Monoclinic NiPd5Ag2 from first principles

This crystal was built from Pt3Ag (R-3m) by replacing 83.3% of the Pt by Pd in an ordered pattern, then replacing Pt by Ni.

How was it computed?
r2SCAN: meta-GGA DFT, gave the structure
HSE06: hybrid DFT, relaxed for itself
PBEsol: plane-wave DFT, relaxed for itself

Computing times, on virtual CPUs of a shared AMD EPYC server
Method | k-points | One run
r2SCAN | 14×8×4 | 2.4 min on 2 CPUs
PBEsol | 14×8×4 | 88 s on 2 CPUs
r2SCAN (second run) | 14×8×4 | 91 s on 2 CPUs
HSE06 | 11×7×3 | 89 s on 8 CPUs
One run is the wall time to compute the 8-atom cell from scratch, at fixed geometry with those k-points, plus any analysis of its bands, orbitals and charges, which differs between methods.

r2SCAN tends to overstate a metal's moments. HSE06 tends to make a metal's bands too wide and its moments too large, so a GGA is often nearer to measurement. The density of states is a broadened average over interpolated bands, and can be 20% or more from the value at the Fermi level itself. Bulk NiPd5Ag2 was computed with parallel spins. At its relaxed geometry under PBEsol, the lower of two antiparallel starts ends within 15 meV per magnetic atom, so the true order is left open. That test may not hold for r2SCAN, which finds much larger moments.

Where are the atoms?
Monoclinic, P2/m (No. 10), with a = 4.794 Å, b = 2.795 Å, c = 9.169 Å, β = 100.9°
Ag 1f (0, 1/2, 1/2), 1g (1/2, 0, 1/2)
Pd 1a (0, 0, 0), 2m (0.732, 0, 0.234), 2n (0.243, 1/2, 0.244)
Ni 1e (1/2, 1/2, 0)

What is known of its stability?
At 0 K, r2SCAN finds no imaginary vibration at the zone centre.

What does the calculation predict?
Property | r2SCAN | HSE06 | PBEsol
Formation energy (eV/atom) | −0.022 | −0.159 | 0.018
Spin moment per atom (μB) | 0.26 | 0.28 | 0.23
Volume per atom (Å³) | 15.08 | 15.33 | 14.59
Bulk modulus (GPa) | n/a | n/a | 179
Density of states at E_F (states/eV per atom) | 0.76 | 0.32 | 1.29
Shear modulus (GPa) | n/a | n/a | 59

It has no band gap in r2SCAN, and the states at the Fermi level are mainly Pd d. It has none in HSE06 either.